Relaxed structures: InGaAl2Sb4

One point defect at a time was put into InGaAl2Sb4: Sb-on-Ga antisite; In vacancy. The perfect cell has 32 atoms. Its lattice was held, and the atoms relaxed.

InGaAl2Sb4 (Pm), relaxed in PBEsol (VASP):
{"group": "Pm", "cell": {"a": 7.636, "b": 4.417, "c": 7.647, "beta": 109.46}, "sites": [["Al", "1a", 0.9992, 0, 0.5], ["Al", "1b", 0.9988, 0.5, 0.9993], ["Ga", "1b", 0.5004, 0.5, 0.5007], ["In", "1a", 0.5006, 0, 0.9994], ["Sb", "1a", 0.3719, 0, 0.6125], ["Sb", "1a", 0.8875, 0, 0.1292], ["Sb", "1b", 0.3675, 0.5, 0.1345], ["Sb", "1b", 0.874, 0.5, 0.6244]]}

A neutral Sb-on-Ga antisite in InGaAl2Sb4 (Pm), 32-atom cell, relaxed in PBEsol (VASP):
32
Lattice="0 -8.8336 0 5.0892 -4.4168 7.2091 -10.1824 0 7.212" pbc="T T T"
Sb -1.224 -6.608 0.901
Sb -1.224 -2.226 0.901
Ga -4.997 -8.834 3.627
Al -1.377 -6.577 3.566
Al -1.377 -2.256 3.566
Sb 1.122 -6.442 4.43
Sb 1.122 -2.392 4.43
Sb -2.493 -8.834 4.503
Sb -2.654 -4.417 4.509
In 1.232 -11.049 7.203
Al -2.563 -8.834 7.201
In -6.351 -6.599 7.188
In 1.232 -6.619 7.203
Al -10.153 -4.417 7.239
Al -2.567 -4.417 7.209
Al 5.01 -4.417 7.192
In -6.351 -2.235 7.188
Sb -7.765 -8.834 8.03
Sb -3.74 -11.039 8.15
Sb -3.74 -6.628 8.15
Sb -0.105 -8.834 8.178
Sb -7.706 -4.417 8.209
Sb -0.101 -4.417 8.207
Al -3.743 -11.097 10.823
Ga -0.068 -8.834 10.818
Al -3.743 -6.57 10.823
Ga -7.588 -4.417 10.814
Sb -7.573 -8.834 10.896
Sb -1.215 -11.089 11.618
Sb -1.215 -6.578 11.618
Sb -5.093 -4.417 11.724
Sb -4.663 -8.834 11.835

A neutral In vacancy in InGaAl2Sb4 (Pm), 32-atom cell, relaxed in PBEsol (VASP):
31
Lattice="0 -8.8336 0 5.0892 -4.4168 7.2091 -10.1824 0 7.212" pbc="T T T"
Sb -1.204 -6.625 0.915
Sb -1.072 -2.208 0.924
Al -1.283 -6.625 3.608
Al -1.275 -2.208 3.6
Ga -5.158 -8.754 3.699
Ga -5.158 -4.496 3.699
Sb 1.321 -2.208 4.312
Sb 1.29 -6.625 4.441
Sb -2.569 -8.84 4.504
Sb -2.569 -4.411 4.504
Sb -6.345 -6.625 4.856
In 1.231 -11.042 7.139
Al -10.055 -8.792 7.22
Al -2.654 -8.769 7.222
Al -10.055 -4.459 7.22
Al -2.654 -4.482 7.222
In 1.327 -6.625 7.271
In -6.48 -2.208 7.291
Sb -7.475 -8.423 8.021
Sb -4.113 -6.625 7.999
Sb -7.475 -4.827 8.021
Sb -3.754 -11.042 8.171
Sb -0.134 -8.832 8.216
Sb -0.134 -4.418 8.216
Ga -7.609 -8.793 10.688
Al -3.87 -6.625 10.722
Ga -7.609 -4.458 10.688
Al -3.746 -11.042 10.888
Sb -1.298 -6.625 11.633
Sb -5.093 -8.835 11.71
Sb -5.093 -4.416 11.71
